Relaxed structures from a DFT study of interstitial Pd in Si (Fd-3m)

They can include metastable forms and reference structures, such as a clean host or a free molecule. Learned potentials proposed many of the starting structures, and made any amorphous part.

A periodic cell (PdSi128), relaxed in r2SCAN:
129
Lattice="10.8887 -10.8887 0 10.8887 0 10.8887 0 -10.8887 10.8887" pbc="T T T"
Si 10.208 -8.845 2.047
Si 7.489 -6.125 2.046
Si 4.756 -3.402 2.044
Si 2.04 -0.685 2.043
Si 11.562 -12.925 3.409
Si 8.845 -10.207 3.403
Si 6.127 -7.488 3.403
Si 3.407 -4.769 3.41
Si 4.722 -0.72 4.723
Si 10.203 -11.565 4.771
Si 7.486 -8.848 4.766
Si 12.928 -8.844 4.767
Si 4.768 -6.13 4.77
Si 10.206 -6.126 4.768
Si 2.041 -3.401 4.76
Si 7.488 -3.406 4.766
Si 11.58 -15.642 6.131
Si 8.845 -12.932 6.128
Si 14.281 -12.94 6.132
Si 6.125 -10.208 6.128
Si 11.57 -10.207 6.128
Si 3.402 -7.487 6.128
Si 8.846 -7.487 6.128
Si 6.125 -4.764 6.128
Si 10.208 -14.29 7.491
Si 7.486 -11.569 7.488
Si 12.928 -11.57 7.491
Si 4.764 -8.848 7.488
Si 10.207 -8.848 7.488
Si 15.63 -8.849 7.49
Si 2.043 -6.125 7.49
Si 7.486 -6.126 7.488
Si 12.928 -6.126 7.484
Si 4.764 -3.405 7.491
Si 10.206 -3.404 7.484
Si 7.483 -0.701 7.485
Si 14.291 -15.652 8.85
Si 6.126 -12.932 8.847
Si 3.402 -10.207 8.848
Si 8.846 -10.207 8.848
Si 6.126 -7.487 8.848
Si 11.57 -7.488 8.847
Si 8.846 -4.763 8.847
Si 11.571 -18.37 8.853
Si 8.852 -15.651 8.853
Si 11.569 -12.931 8.851
Si 17.009 -12.931 8.853
Si 14.29 -10.214 8.854
Si 10.211 -17.011 10.213
Si 7.489 -14.29 10.209
Si 12.93 -14.292 10.212
Si 4.77 -11.565 10.206
Si 10.206 -11.569 10.209
Si 15.65 -11.573 10.214
Si 12.928 -8.851 10.21
Si 2.043 -8.846 10.209
Si 7.486 -8.847 10.21
Si 18.371 -8.843 10.234
Si 4.765 -6.127 10.209
Si 10.202 -6.131 10.206
Si 7.483 -3.405 10.209
Si 12.929 -3.403 10.216
Si 10.242 -0.715 10.242
Si 15.609 -6.081 10.251
Si 11.577 -21.092 11.579
Si 8.852 -18.37 11.574
Si 14.291 -18.375 11.57
Si 11.571 -15.652 11.574
Si 17.012 -15.653 11.57
Si 6.13 -15.641 11.583
Si 3.406 -12.924 11.565
Si 8.848 -12.931 11.571
Si 14.29 -12.933 11.574
Si 19.73 -12.938 11.578
Si 6.126 -10.207 11.572
Si 11.569 -10.21 11.571
Si 17.008 -10.213 11.573
Si 8.845 -7.489 11.573
Si 14.28 -7.492 11.581
Si 11.562 -4.769 11.566
Si 12.932 -17.015 12.933
Si 10.209 -14.291 12.932
Si 15.652 -14.293 12.933
Si 7.488 -11.569 12.93
Si 12.929 -11.571 12.933
Si 18.371 -11.569 12.934
Si 10.207 -8.852 12.931
Si 15.652 -8.85 12.935
Si 4.765 -8.844 12.931
Si 7.483 -6.126 12.93
Si 12.931 -6.119 12.931
Si 10.211 -3.402 12.93
Si 14.279 -21.09 14.281
Si 11.569 -18.373 14.294
Si 17.012 -18.372 14.294
Si 8.849 -15.652 14.293
Si 14.29 -15.652 14.293
Si 19.729 -15.641 14.282
Si 6.13 -12.941 14.282
Si 11.571 -12.933 14.294
Si 17.012 -12.93 14.293
Si 8.85 -10.213 14.293
Si 14.291 -10.21 14.293
Si 11.58 -7.491 14.281
Si 7.487 -8.849 15.635
Si 10.249 -6.084 15.612
Si 15.651 -17.013 15.653
Si 12.931 -14.292 15.656
Si 18.371 -14.29 15.655
Si 10.211 -11.571 15.652
Si 15.653 -11.568 15.656
Si 12.933 -8.849 15.654
Si 16.952 -21.159 16.958
Si 14.291 -18.372 17.012
Si 19.799 -18.314 16.956
Si 11.568 -15.652 17.014
Si 17.011 -15.654 17.012
Si 8.85 -12.931 17.009
Si 14.291 -12.93 17.015
Si 11.571 -10.212 17.011
Pd 18.356 -19.714 18.361
Si 18.377 -16.993 18.379
Si 15.654 -14.29 18.372
Si 12.932 -11.569 18.374
Si 10.23 -8.844 18.374
Si 14.279 -15.64 19.729
Si 11.578 -12.941 19.731
Si 19.785 -21.145 19.789
Si 16.952 -18.315 19.803

A periodic cell (PdSi128), relaxed in r2SCAN:
129
Lattice="10.8887 -10.8887 0 10.8887 0 10.8887 0 -10.8887 10.8887" pbc="T T T"
Si 10.209 -8.848 2.042
Si 7.487 -6.127 2.041
Si 4.764 -3.403 2.04
Si 2.042 -0.683 2.044
Si 11.572 -12.935 3.409
Si 8.849 -10.21 3.406
Si 6.126 -7.486 3.405
Si 3.405 -4.766 3.404
Si 10.21 -11.571 4.765
Si 12.931 -8.851 4.766
Si 7.489 -8.848 4.762
Si 4.768 -6.123 4.764
Si 10.209 -6.128 4.762
Si 2.045 -3.407 4.767
Si 7.484 -3.406 4.763
Si 4.766 -0.685 4.767
Si 11.569 -15.653 6.13
Si 8.846 -12.931 6.126
Si 14.295 -12.935 6.131
Si 6.126 -10.216 6.116
Si 11.571 -10.212 6.129
Si 3.388 -7.478 6.114
Si 8.856 -7.496 6.123
Si 6.128 -4.768 6.131
Si 4.721 -8.881 7.443
Si 10.259 -3.345 7.431
Si 10.207 -14.291 7.487
Si 7.485 -11.572 7.485
Si 12.933 -11.573 7.487
Si 10.21 -8.853 7.487
Si 15.652 -8.846 7.485
Si 2.042 -6.121 7.49
Si 7.5 -6.13 7.466
Si 12.932 -6.124 7.485
Si 4.768 -3.408 7.488
Si 7.482 -0.681 7.49
Si 8.847 -15.654 8.85
Si 6.125 -12.932 8.85
Si 8.851 -10.218 8.846
Si 14.293 -10.209 8.848
Si 6.068 -7.562 8.8
Si 11.576 -7.493 8.842
Si 8.941 -4.691 8.775
Si 11.571 -18.375 8.851
Si 14.297 -15.654 8.853
Si 11.57 -12.933 8.85
Si 17.014 -12.937 8.851
Si 3.394 -10.214 8.851
Pd 7.422 -6 10.114
Si 10.209 -17.015 10.209
Si 7.486 -14.293 10.209
Si 12.931 -14.294 10.207
Si 4.762 -11.572 10.208
Si 10.21 -11.572 10.21
Si 15.655 -11.568 10.205
Si 7.476 -8.878 10.201
Si 2.039 -8.849 10.212
Si 12.932 -8.849 10.207
Si 18.376 -8.849 10.209
Si 4.742 -6.136 10.219
Si 10.234 -6.114 10.191
Si 15.654 -6.127 10.209
Si 7.497 -3.382 10.21
Si 12.931 -3.404 10.208
Si 10.209 -0.679 10.213
Si 11.57 -21.099 11.573
Si 8.848 -18.376 11.571
Si 14.287 -18.387 11.582
Si 6.125 -15.654 11.571
Si 11.57 -15.655 11.571
Si 3.401 -12.931 11.57
Si 8.847 -12.931 11.572
Si 14.278 -12.915 11.564
Si 19.743 -12.93 11.579
Si 6.119 -10.219 11.577
Si 11.569 -10.206 11.57
Si 17.015 -10.211 11.571
Si 8.862 -7.505 11.594
Si 14.291 -7.488 11.57
Si 11.573 -4.763 11.575
Si 16.947 -15.597 11.656
Si 12.928 -17.016 12.931
Si 10.206 -14.295 12.928
Si 7.486 -11.572 12.933
Si 12.925 -11.563 12.93
Si 18.379 -11.568 12.931
Si 4.765 -8.854 12.935
Si 10.216 -8.853 12.94
Si 15.656 -8.846 12.928
Si 12.933 -6.125 12.93
Si 10.212 -3.405 12.933
Si 15.608 -14.245 12.969
Si 7.47 -6.117 12.962
Si 14.293 -21.102 14.297
Si 11.571 -18.377 14.295
Si 17.007 -18.384 14.304
Si 8.847 -15.655 14.294
Si 14.283 -15.655 14.3
Si 19.74 -15.65 14.299
Si 6.125 -12.933 14.294
Si 11.566 -12.93 14.288
Si 17.017 -12.92 14.302
Si 8.845 -10.207 14.291
Si 14.291 -10.203 14.289
Si 11.568 -7.482 14.292
Si 12.932 -14.287 15.648
Si 10.21 -11.562 15.645
Si 12.925 -8.845 15.646
Si 15.652 -17.012 15.655
Si 18.374 -14.292 15.654
Si 15.65 -11.568 15.65
Si 7.486 -8.851 15.657
Si 10.21 -6.124 15.656
Si 17.013 -21.099 17.019
Si 14.29 -18.375 17.014
Si 19.736 -18.376 17.016
Si 11.582 -15.654 17
Si 17.015 -15.654 17.017
Si 8.84 -12.913 16.998
Si 14.293 -12.931 17.017
Si 11.566 -10.203 17.015
Si 18.376 -17.015 18.376
Si 15.654 -14.293 18.376
Si 12.931 -11.565 18.37
Si 10.207 -8.845 18.379
Si 19.736 -21.1 19.739
Si 17.015 -18.376 19.738
Si 14.292 -15.654 19.739
Si 11.582 -12.916 19.741

A periodic cell (PdSi54), relaxed in r2SCAN:
55
Lattice="8.1665 -8.1665 0 8.1665 0 8.1665 0 -8.1665 8.1665" pbc="T T T"
Si 7.473 -6.122 2.041
Si 4.765 -3.404 2.04
Si 2.043 -0.696 2.042
Si 8.857 -10.215 3.407
Si 6.121 -7.475 3.405
Si 3.402 -4.766 3.408
Si 7.527 -8.807 4.741
Si 10.268 -6.066 4.708
Si 4.748 -6.134 4.767
Si 2.033 -3.42 4.767
Si 7.47 -3.408 4.752
Si 4.758 -0.696 4.754
Si 8.828 -12.947 6.13
Si 11.569 -10.217 6.116
Si 3.386 -7.506 6.129
Si 8.901 -7.431 6.08
Si 6.117 -4.763 6.115
Si 6.198 -10.133 6.151
Si 10.241 -8.803 7.442
Si 7.529 -6.093 7.444
Si 7.503 -11.554 7.483
Si 4.777 -8.829 7.485
Si 1.968 -6.199 7.464
Si 12.931 -6.119 7.497
Si 4.739 -3.429 7.466
Si 10.216 -3.405 7.498
Si 7.433 -0.737 7.532
Si 11.501 -12.997 8.733
Si 6.134 -12.915 8.846
Si 3.418 -10.202 8.848
Si 8.853 -10.139 8.79
Si 6.191 -7.477 8.792
Si 8.805 -15.695 8.873
Si 14.232 -10.269 8.904
Si 11.576 -7.473 8.859
Si 8.862 -4.76 8.861
Si 10.101 -11.538 10.135
Si 4.795 -6.229 10.142
Si 7.494 -8.837 10.192
Si 12.914 -8.831 10.227
Si 10.204 -6.132 10.221
Si 7.501 -3.424 10.229
Pd 12.236 -12.255 10.905
Si 8.829 -12.912 11.55
Si 11.586 -15.673 11.552
Si 14.395 -12.966 11.643
Si 6.13 -10.202 11.558
Si 11.536 -10.105 11.638
Si 8.84 -7.497 11.586
Si 10.141 -8.858 12.986
Si 7.48 -6.196 12.987
Si 13.003 -11.507 13.052
Si 14.26 -15.698 14.336
Si 11.594 -12.908 14.315
Si 8.804 -10.243 14.335

A periodic cell (PdSi54, charge +1, net moment 1 μB), relaxed in r2SCAN with forces of up to 0.10 eV/Å left:
55
Lattice="8.1665 -8.1665 0 8.1665 0 8.1665 0 -8.1665 8.1665" pbc="T T T"
Si 7.539 -6.043 2.022
Si 4.756 -3.384 2.018
Si 2.03 -0.663 2.02
Si 8.846 -10.252 3.307
Si 6.173 -7.423 3.275
Si 3.334 -4.736 3.307
Si 7.6 -8.885 4.712
Si 10.216 -6.105 4.742
Si 4.713 -5.97 4.708
Si 2.031 -3.387 4.742
Si 7.484 -3.361 4.741
Si 4.762 -0.654 4.741
Pd 5.47 -8.1 5.474
Si 8.844 -12.901 6.113
Si 6.156 -10.303 6.133
Si 11.566 -10.187 6.09
Si 8.87 -7.477 6.09
Si 3.275 -7.405 6.128
Si 6.116 -4.707 6.094
Si 7.429 -6.157 7.42
Si 10.164 -3.422 7.445
Si 7.533 -11.547 7.536
Si 10.225 -8.822 7.459
Si 12.937 -6.098 7.469
Si 2.031 -6.043 7.54
Si 4.765 -3.359 7.459
Si 7.486 -0.644 7.469
Si 4.695 -8.878 7.585
Si 8.845 -15.623 8.836
Si 6.124 -12.904 8.834
Si 3.328 -10.254 8.838
Si 14.292 -10.18 8.815
Si 6.098 -7.485 8.847
Si 11.572 -7.464 8.816
Si 8.795 -4.796 8.783
Si 11.596 -12.866 8.859
Si 8.882 -10.156 8.857
Si 10.249 -11.501 10.228
Si 7.476 -8.827 10.197
Si 12.945 -8.808 10.171
Si 4.755 -6.109 10.199
Si 10.163 -6.137 10.154
Si 7.45 -3.427 10.151
Si 11.561 -15.642 11.548
Si 6.109 -10.187 11.547
Si 8.881 -12.868 11.569
Si 14.283 -12.931 11.556
Si 11.613 -10.136 11.59
Si 8.82 -7.468 11.555
Si 12.937 -11.571 12.919
Si 10.177 -8.811 12.92
Si 7.483 -6.102 12.926
Si 14.285 -15.631 14.276
Si 11.568 -12.921 14.269
Si 8.832 -10.181 14.274

A periodic cell (PdSi54, charge +2), relaxed in HSE06:
55
Lattice="8.1665 -8.1665 0 8.1665 0 8.1665 0 -8.1665 8.1665" pbc="T T T"
Si 7.47 -6.124 2.041
Si 4.759 -3.407 2.041
Si 2.043 -0.698 2.043
Si 8.862 -10.212 3.406
Si 6.122 -7.471 3.404
Si 3.406 -4.762 3.407
Si 7.516 -8.817 4.738
Si 10.242 -6.09 4.727
Si 4.756 -6.123 4.765
Si 2.045 -3.412 4.765
Si 7.464 -3.401 4.764
Si 4.767 -0.706 4.764
Si 8.861 -12.924 6.137
Si 6.168 -10.167 6.098
Si 11.563 -10.211 6.109
Si 3.411 -7.473 6.138
Si 8.88 -7.454 6.084
Si 6.122 -4.769 6.109
Si 7.471 -11.578 7.476
Si 4.755 -8.862 7.476
Si 10.24 -8.807 7.454
Si 1.999 -6.167 7.516
Si 7.527 -6.094 7.452
Si 12.936 -6.125 7.504
Si 4.769 -3.398 7.459
Si 10.209 -3.4 7.504
Si 7.453 -0.714 7.529
Si 11.558 -12.945 8.732
Si 8.828 -10.155 8.745
Si 6.18 -7.505 8.743
Si 6.12 -12.923 8.849
Si 3.409 -10.213 8.849
Si 11.566 -7.464 8.85
Si 8.869 -4.768 8.85
Si 8.817 -15.685 8.875
Si 14.258 -10.244 8.886
Si 10.059 -11.484 10.229
Si 7.486 -8.846 10.22
Si 12.929 -8.808 10.207
Si 4.846 -6.275 10.227
Si 10.214 -6.12 10.223
Si 7.527 -3.407 10.209
Pd 12.239 -12.26 10.9
Si 14.437 -13.016 11.55
Si 11.57 -15.695 11.573
Si 8.804 -12.928 11.57
Si 6.119 -10.216 11.557
Si 11.487 -10.062 11.551
Si 8.847 -7.489 11.561
Si 10.154 -8.831 13.036
Si 7.503 -6.18 13.034
Si 12.944 -11.558 13.051
Si 14.26 -15.695 14.325
Si 11.564 -12.937 14.323
Si 8.806 -10.24 14.327

A periodic cell (PdSi54, charge +1, net moment 1 μB), relaxed in HSE06:
55
Lattice="8.1665 -8.1665 0 8.1665 0 8.1665 0 -8.1665 8.1665" pbc="T T T"
Si 7.465 -6.123 2.069
Si 4.747 -3.408 2.069
Si 2.049 -0.652 2.092
Si 8.856 -10.182 3.441
Si 6.106 -7.486 3.426
Si 3.384 -4.767 3.424
Si 7.465 -8.843 4.789
Si 4.749 -6.121 4.779
Si 10.157 -6.102 4.801
Si 2.03 -3.405 4.787
Si 7.469 -3.402 4.789
Si 4.768 -0.716 4.799
Si 8.83 -12.933 6.136
Si 6.106 -10.212 6.14
Si 11.547 -10.215 6.15
Si 3.389 -7.482 6.136
Si 6.107 -4.764 6.142
Si 8.821 -7.49 6.15
Si 7.461 -11.582 7.495
Si 10.182 -8.855 7.503
Si 4.748 -8.842 7.493
Si 2.03 -6.122 7.493
Si 7.468 -6.118 7.502
Si 12.906 -6.133 7.549
Si 4.753 -3.402 7.5
Si 10.161 -3.342 7.586
Si 7.527 -0.711 7.582
Si 11.546 -12.921 8.848
Si 6.116 -7.494 8.849
Si 8.86 -15.627 8.892
Si 6.106 -12.931 8.866
Si 3.41 -10.175 8.895
Si 8.819 -10.22 8.854
Si 14.263 -10.209 8.873
Si 11.539 -7.501 8.865
Si 8.828 -4.773 8.874
Si 10.18 -11.575 10.213
Si 7.463 -8.859 10.213
Si 12.912 -8.845 10.235
Si 4.762 -6.109 10.182
Si 10.194 -6.129 10.232
Si 7.524 -3.346 10.212
Si 14.328 -12.878 11.487
Si 11.579 -15.626 11.609
Si 8.819 -12.921 11.583
Si 6.115 -10.221 11.582
Si 11.536 -10.212 11.563
Si 8.828 -7.504 11.563
Si 12.891 -11.539 12.955
Si 10.194 -8.845 12.952
Si 7.501 -6.146 12.951
Pd 13.103 -14.095 13.153
Si 8.835 -10.205 14.305
Si 14.339 -15.758 14.373
Si 11.445 -12.864 14.379

A periodic cell (PdSi54), relaxed in HSE06:
55
Lattice="8.1665 -8.1665 0 8.1665 0 8.1665 0 -8.1665 8.1665" pbc="T T T"
Si 7.487 -6.123 2.04
Si 4.765 -3.403 2.04
Si 2.006 -0.714 2.004
Si 8.846 -10.209 3.415
Si 6.126 -7.488 3.405
Si 3.402 -4.764 3.405
Si 7.483 -8.847 4.765
Si 4.764 -6.125 4.758
Si 10.185 -6.131 4.758
Si 2.045 -3.405 4.763
Si 7.485 -3.405 4.758
Si 4.758 -0.702 4.754
Si 8.853 -12.928 6.132
Si 6.128 -10.208 6.133
Si 11.567 -10.212 6.132
Si 3.404 -7.487 6.127
Si 8.843 -7.491 6.133
Si 6.125 -4.765 6.127
Si 7.489 -11.57 7.483
Si 4.766 -8.845 7.481
Si 10.209 -8.848 7.482
Si 2.047 -6.124 7.481
Si 7.482 -6.128 7.481
Si 12.928 -6.121 7.511
Si 4.762 -3.408 7.482
Si 10.18 -3.377 7.508
Si 7.502 -0.698 7.501
Si 8.843 -15.645 8.845
Si 3.41 -10.21 8.847
Si 8.849 -10.21 8.849
Si 14.282 -10.206 8.846
Si 6.129 -7.491 8.849
Si 8.847 -4.773 8.848
Si 6.129 -12.926 8.854
Si 11.569 -12.931 8.851
Si 11.566 -7.492 8.854
Si 10.209 -11.57 10.202
Si 7.489 -8.85 10.202
Si 12.928 -8.848 10.208
Si 4.767 -6.128 10.189
Si 10.21 -6.127 10.206
Si 7.518 -3.369 10.17
Si 11.508 -15.714 11.522
Si 14.354 -12.877 11.522
Si 8.848 -12.928 11.569
Si 6.128 -10.209 11.569
Si 11.568 -10.212 11.571
Si 8.851 -7.492 11.568
Pd 12.911 -14.275 12.91
Si 12.937 -11.552 12.926
Si 10.211 -8.848 12.925
Si 7.513 -6.12 12.921
Si 14.33 -15.69 14.344
Si 8.843 -10.206 14.286
Si 11.518 -12.886 14.358

A periodic cell (PdSi54, charge +4), relaxed in HSE06:
55
Lattice="8.1665 -8.1665 0 8.1665 0 8.1665 0 -8.1665 8.1665" pbc="T T T"
Si 7.461 -6.132 2.033
Si 4.757 -3.407 2.046
Si 2.034 -0.705 2.033
Si 8.869 -10.204 3.412
Si 6.131 -7.463 3.415
Si 3.408 -4.76 3.401
Si 7.531 -8.805 4.745
Si 4.757 -6.116 4.761
Si 10.232 -6.106 4.756
Si 2.05 -3.411 4.76
Si 7.463 -3.405 4.76
Si 4.762 -0.706 4.759
Si 8.843 -12.906 6.106
Si 11.56 -10.212 6.102
Si 6.216 -10.124 6.141
Si 3.427 -7.481 6.114
Si 8.88 -7.464 6.119
Si 6.13 -4.778 6.102
Si 4.788 -3.389 7.438
Si 7.485 -11.595 7.506
Si 4.737 -8.849 7.503
Si 10.254 -8.822 7.476
Si 1.945 -6.204 7.474
Si 7.524 -6.088 7.47
Si 12.94 -6.127 7.513
Si 10.204 -3.392 7.511
Si 7.454 -0.706 7.495
Si 11.586 -12.964 8.674
Si 8.857 -10.143 8.798
Si 6.208 -7.485 8.793
Si 8.802 -15.697 8.868
Si 6.113 -12.923 8.854
Si 3.407 -10.218 8.852
Si 14.269 -10.23 8.858
Si 11.57 -7.465 8.855
Si 8.87 -4.764 8.853
Si 10.048 -11.603 10.203
Si 7.479 -8.859 10.244
Si 12.972 -8.794 10.198
Si 4.721 -6.286 10.179
Si 10.223 -6.113 10.221
Si 7.539 -3.369 10.194
Pd 12.235 -12.25 10.894
Si 8.852 -7.475 11.536
Si 11.53 -15.708 11.581
Si 8.791 -12.972 11.587
Si 14.44 -12.902 11.574
Si 6.111 -10.224 11.56
Si 11.618 -10.045 11.606
Si 10.126 -8.851 12.986
Si 7.474 -6.192 12.98
Si 12.928 -11.55 13.107
Si 14.247 -15.681 14.304
Si 11.547 -12.948 14.343
Si 8.81 -10.248 14.31

A periodic cell (PdSi54, charge +3, net moment 1 μB), relaxed in HSE06:
55
Lattice="8.1665 -8.1665 0 8.1665 0 8.1665 0 -8.1665 8.1665" pbc="T T T"
Si 7.466 -6.128 2.038
Si 4.759 -3.409 2.043
Si 2.037 -0.702 2.037
Si 8.865 -10.208 3.409
Si 6.128 -7.468 3.41
Si 3.407 -4.76 3.404
Si 7.524 -8.811 4.742
Si 10.236 -6.1 4.742
Si 4.757 -6.12 4.761
Si 2.047 -3.411 4.762
Si 7.461 -3.402 4.761
Si 4.765 -0.706 4.762
Si 8.852 -12.916 6.12
Si 11.562 -10.211 6.106
Si 6.194 -10.146 6.121
Si 3.419 -7.479 6.122
Si 8.878 -7.458 6.103
Si 6.125 -4.774 6.105
Si 4.779 -3.393 7.45
Si 7.481 -11.587 7.493
Si 4.746 -8.856 7.491
Si 10.247 -8.813 7.465
Si 1.973 -6.187 7.494
Si 7.525 -6.089 7.462
Si 12.938 -6.124 7.507
Si 10.207 -3.395 7.509
Si 7.455 -0.71 7.509
Si 11.571 -12.955 8.701
Si 8.843 -10.148 8.771
Si 6.196 -7.498 8.766
Si 8.809 -15.69 8.871
Si 6.118 -12.924 8.851
Si 3.409 -10.216 8.852
Si 14.265 -10.234 8.87
Si 11.568 -7.463 8.852
Si 8.871 -4.767 8.853
Si 10.057 -11.542 10.22
Si 7.484 -8.853 10.232
Si 12.95 -8.8 10.203
Si 4.781 -6.281 10.201
Si 10.219 -6.116 10.223
Si 7.533 -3.386 10.2
Pd 12.236 -12.264 10.902
Si 8.849 -7.482 11.549
Si 11.548 -15.704 11.576
Si 14.437 -12.958 11.558
Si 8.798 -12.95 11.58
Si 6.113 -10.219 11.557
Si 11.553 -10.058 11.577
Si 10.139 -8.839 13.011
Si 7.488 -6.186 13.007
Si 12.93 -11.545 13.082
Si 14.253 -15.687 14.315
Si 11.553 -12.942 14.332
Si 8.808 -10.246 14.317

A periodic cell (PdSi54, charge +2), relaxed in DD-RSH-CAM:
55
Lattice="8.1665 -8.1665 0 8.1665 0 8.1665 0 -8.1665 8.1665" pbc="T T T"
Si 7.47 -6.124 2.041
Si 4.759 -3.407 2.041
Si 2.044 -0.697 2.044
Si 8.862 -10.213 3.405
Si 6.121 -7.471 3.403
Si 3.406 -4.762 3.407
Si 7.517 -8.816 4.739
Si 10.244 -6.089 4.726
Si 4.756 -6.123 4.766
Si 2.045 -3.412 4.766
Si 7.464 -3.402 4.763
Si 4.765 -0.705 4.762
Si 8.86 -12.925 6.136
Si 6.169 -10.166 6.1
Si 11.564 -10.211 6.11
Si 3.41 -7.474 6.137
Si 8.882 -7.452 6.083
Si 6.122 -4.768 6.11
Si 7.472 -11.577 7.477
Si 4.755 -8.861 7.477
Si 10.24 -8.807 7.454
Si 1.997 -6.168 7.514
Si 7.527 -6.094 7.453
Si 12.936 -6.125 7.504
Si 4.766 -3.401 7.462
Si 10.21 -3.401 7.504
Si 7.451 -0.716 7.529
Si 11.554 -12.948 8.733
Si 8.828 -10.154 8.745
Si 6.18 -7.505 8.744
Si 6.121 -12.923 8.848
Si 3.409 -10.213 8.848
Si 8.816 -15.685 8.874
Si 14.256 -10.246 8.887
Si 11.567 -7.465 8.851
Si 8.868 -4.767 8.851
Si 10.063 -11.485 10.222
Si 7.487 -8.846 10.219
Si 12.927 -8.811 10.21
Si 4.844 -6.27 10.221
Si 10.213 -6.121 10.224
Si 7.524 -3.409 10.213
Pd 12.239 -12.26 10.9
Si 11.572 -15.692 11.569
Si 14.433 -13.015 11.556
Si 8.808 -12.926 11.567
Si 6.119 -10.215 11.556
Si 11.488 -10.067 11.557
Si 8.846 -7.489 11.562
Si 12.948 -11.554 13.049
Si 10.154 -8.831 13.035
Si 7.503 -6.18 13.033
Si 14.26 -15.695 14.325
Si 11.567 -12.934 14.32
Si 8.806 -10.241 14.326

A periodic cell (PdSi54, charge +1, net moment 1 μB), relaxed in DD-RSH-CAM:
55
Lattice="8.1665 -8.1665 0 8.1665 0 8.1665 0 -8.1665 8.1665" pbc="T T T"
Si 7.465 -6.123 2.069
Si 4.747 -3.408 2.068
Si 2.049 -0.652 2.093
Si 8.856 -10.182 3.441
Si 6.106 -7.487 3.425
Si 3.383 -4.767 3.424
Si 7.464 -8.844 4.79
Si 4.749 -6.122 4.779
Si 10.158 -6.102 4.803
Si 2.029 -3.406 4.788
Si 7.469 -3.402 4.79
Si 4.769 -0.715 4.8
Si 8.828 -12.934 6.135
Si 6.104 -10.213 6.139
Si 11.547 -10.215 6.149
Si 3.388 -7.482 6.136
Si 8.821 -7.49 6.15
Si 6.107 -4.764 6.142
Si 7.46 -11.582 7.494
Si 10.182 -8.855 7.503
Si 4.749 -8.842 7.493
Si 2.03 -6.121 7.493
Si 7.468 -6.118 7.503
Si 12.904 -6.135 7.55
Si 4.753 -3.402 7.501
Si 10.162 -3.342 7.585
Si 7.527 -0.709 7.581
Si 11.546 -12.922 8.849
Si 6.115 -7.493 8.85
Si 8.86 -15.627 8.892
Si 6.105 -12.932 8.865
Si 3.41 -10.175 8.895
Si 8.818 -10.22 8.853
Si 14.264 -10.208 8.873
Si 11.538 -7.502 8.866
Si 8.829 -4.772 8.874
Si 10.18 -11.575 10.214
Si 7.463 -8.859 10.214
Si 12.911 -8.845 10.235
Si 4.763 -6.107 10.185
Si 10.194 -6.129 10.232
Si 7.524 -3.345 10.211
Si 14.33 -12.876 11.491
Si 11.579 -15.626 11.61
Si 8.819 -12.922 11.584
Si 6.115 -10.22 11.582
Si 11.536 -10.211 11.564
Si 8.829 -7.504 11.563
Si 7.502 -6.146 12.947
Si 12.891 -11.539 12.951
Si 10.194 -8.846 12.952
Pd 13.102 -14.097 13.152
Si 8.835 -10.204 14.306
Si 14.339 -15.754 14.374
Si 11.448 -12.865 14.381

A periodic cell (PdSi54), relaxed in DD-RSH-CAM:
55
Lattice="8.1665 -8.1665 0 8.1665 0 8.1665 0 -8.1665 8.1665" pbc="T T T"
Si 7.487 -6.123 2.04
Si 4.765 -3.403 2.039
Si 2.006 -0.714 2.004
Si 8.846 -10.209 3.416
Si 6.126 -7.488 3.406
Si 3.403 -4.764 3.405
Si 7.483 -8.847 4.765
Si 4.764 -6.125 4.758
Si 10.183 -6.131 4.758
Si 2.045 -3.405 4.763
Si 7.485 -3.405 4.758
Si 4.758 -0.704 4.754
Si 8.853 -12.928 6.133
Si 6.128 -10.207 6.133
Si 11.567 -10.213 6.132
Si 3.404 -7.487 6.127
Si 8.843 -7.491 6.133
Si 6.125 -4.766 6.127
Si 7.489 -11.57 7.483
Si 4.766 -8.845 7.481
Si 10.209 -8.848 7.482
Si 2.047 -6.124 7.481
Si 7.482 -6.128 7.481
Si 12.928 -6.121 7.512
Si 4.762 -3.408 7.481
Si 10.18 -3.378 7.508
Si 7.502 -0.698 7.502
Si 8.843 -15.645 8.845
Si 3.41 -10.21 8.847
Si 8.849 -10.21 8.849
Si 14.281 -10.206 8.846
Si 6.129 -7.491 8.849
Si 8.847 -4.774 8.849
Si 6.13 -12.926 8.855
Si 11.569 -12.931 8.851
Si 11.566 -7.492 8.855
Si 10.209 -11.57 10.202
Si 7.489 -8.85 10.202
Si 12.928 -8.848 10.208
Si 4.767 -6.128 10.187
Si 10.21 -6.127 10.206
Si 7.518 -3.369 10.17
Si 11.509 -15.713 11.523
Si 14.353 -12.877 11.523
Si 8.847 -12.928 11.569
Si 6.129 -10.21 11.568
Si 11.568 -10.212 11.571
Si 8.851 -7.492 11.567
Pd 12.911 -14.276 12.911
Si 12.937 -11.551 12.925
Si 10.212 -8.848 12.925
Si 7.514 -6.12 12.92
Si 14.329 -15.689 14.343
Si 8.843 -10.206 14.286
Si 11.518 -12.886 14.357
